Relaxed structures: MgAgTe2

In MgAgTe2, every Ag atom was replaced by Li or Cu. Each began in the structure of MgAgTe2, and the atoms and the lattice relaxed within its symmetry.

MgAgTe2 (Amm2), relaxed in LDA (VASP):
{"group": "Amm2", "cell": {"a": 5.165, "b": 5.59, "c": 6.784}, "sites": [["Ag", "2a", 0, 0, 0.9993], ["Mg", "2b", 0.5, 0, 0.7595], ["Te", "2a", 0, 0, 0.5792], ["Te", "2b", 0.5, 0, 0.1754]]}

MgAgTe2 (Amm2), relaxed in r2SCAN (our DFT code):
{"group": "Amm2", "cell": {"a": 5.445, "b": 5.593, "c": 7.189}, "sites": [["Ag", "2a", 0, 0, 0.0106], ["Mg", "2b", 0.5, 0, 0.751], ["Te", "2a", 0, 0, 0.6056], ["Te", "2b", 0.5, 0, 0.1462]]}

MgAgTe2 (Amm2), relaxed in HSE06 (our DFT code) (doubtful: it relaxed to a cell whose proportions differ from the given one's by over 8%):
{"group": "Amm2", "cell": {"a": 5.429, "b": 5.541, "c": 7.299}, "sites": [["Ag", "2a", 0, 0, 0.0055], ["Mg", "2b", 0.5, 0, 0.755], ["Te", "2a", 0, 0, 0.6087], ["Te", "2b", 0.5, 0, 0.1442]]}

MgLiTe2 (Amm2), unstable to distortion according to a learned potential, relaxed in LDA (VASP):
{"group": "Amm2", "cell": {"a": 5.305, "b": 5.406, "c": 7.284}, "sites": [["Li", "2a", 0, 0, 0.0005], ["Mg", "2b", 0.5, 0, 0.7571], ["Te", "2a", 0, 0, 0.6183], ["Te", "2b", 0.5, 0, 0.1375]]}

MgLiTe2 (Amm2), unstable to distortion according to a learned potential, relaxed in r2SCAN (our DFT code):
{"group": "Amm2", "cell": {"a": 5.489, "b": 5.432, "c": 7.58}, "sites": [["Li", "2a", 0, 0, 0.0025], ["Mg", "2b", 0.5, 0, 0.7532], ["Te", "2a", 0, 0, 0.6325], ["Te", "2b", 0.5, 0, 0.1252]]}

MgLiTe2 (Amm2), unstable to distortion according to a learned potential, relaxed in HSE06 (our DFT code):
{"group": "Amm2", "cell": {"a": 5.447, "b": 5.358, "c": 7.689}, "sites": [["Li", "2a", 0, 0, 0.9983], ["Mg", "2b", 0.5, 0, 0.7578], ["Te", "2a", 0, 0, 0.6335], ["Te", "2b", 0.5, 0, 0.1238]]}

MgCuTe2 (Amm2), relaxed in LDA (VASP):
{"group": "Amm2", "cell": {"a": 5.033, "b": 5.409, "c": 6.733}, "sites": [["Cu", "2a", 0, 0, 0.9927], ["Mg", "2b", 0.5, 0, 0.7641], ["Te", "2a", 0, 0, 0.5895], ["Te", "2b", 0.5, 0, 0.1671]]}

MgCuTe2 (Amm2), relaxed in r2SCAN (our DFT code):
{"group": "Amm2", "cell": {"a": 5.288, "b": 5.428, "c": 7.013}, "sites": [["Cu", "2a", 0, 0, 0.001], ["Mg", "2b", 0.5, 0, 0.7547], ["Te", "2a", 0, 0, 0.6109], ["Te", "2b", 0.5, 0, 0.1468]]}

MgCuTe2 (Amm2), relaxed in HSE06 (our DFT code):
{"group": "Amm2", "cell": {"a": 5.279, "b": 5.373, "c": 7.173}, "sites": [["Cu", "2a", 0, 0, 0.9976], ["Mg", "2b", 0.5, 0, 0.7597], ["Te", "2a", 0, 0, 0.6135], ["Te", "2b", 0.5, 0, 0.1426]]}

MgCuTe2 (Amm2), held on the lattice of MgAgTe2, relaxed in PBEsol (our DFT code):
{"group": "Amm2", "cell": {"a": 5.231, "b": 5.638, "c": 6.839}, "sites": [["Cu", "2a", 0, 0, 0.9981], ["Mg", "2b", 0.5, 0, 0.7548], ["Te", "2a", 0, 0, 0.6009], ["Te", "2b", 0.5, 0, 0.1595]]}

MgCuTe2 (Amm2), held on the lattice of MgAgTe2, relaxed in LDA (VASP):
{"group": "Amm2", "cell": {"a": 5.164, "b": 5.591, "c": 6.782}, "sites": [["Cu", "2a", 0, 0, 0.997], ["Mg", "2b", 0.5, 0, 0.7566], ["Te", "2a", 0, 0, 0.5987], ["Te", "2b", 0.5, 0, 0.1611]]}

MgCuTe2 (Amm2), held on the lattice of MgAgTe2, relaxed in r2SCAN (our DFT code):
{"group": "Amm2", "cell": {"a": 5.448, "b": 5.59, "c": 7.197}, "sites": [["Cu", "2a", 0, 0, 0.0051], ["Mg", "2b", 0.5, 0, 0.7476], ["Te", "2a", 0, 0, 0.6258], ["Te", "2b", 0.5, 0, 0.135]]}

MgCuTe2 (Amm2), held on the lattice of MgAgTe2, relaxed in HSE06 (our DFT code) (doubtful: it relaxed to a cell whose proportions differ from the given one's by over 8%):
{"group": "Amm2", "cell": {"a": 5.431, "b": 5.541, "c": 7.302}, "sites": [["Cu", "2a", 0, 0, 0.0022], ["Mg", "2b", 0.5, 0, 0.7519], ["Te", "2a", 0, 0, 0.6262], ["Te", "2b", 0.5, 0, 0.1332]]}
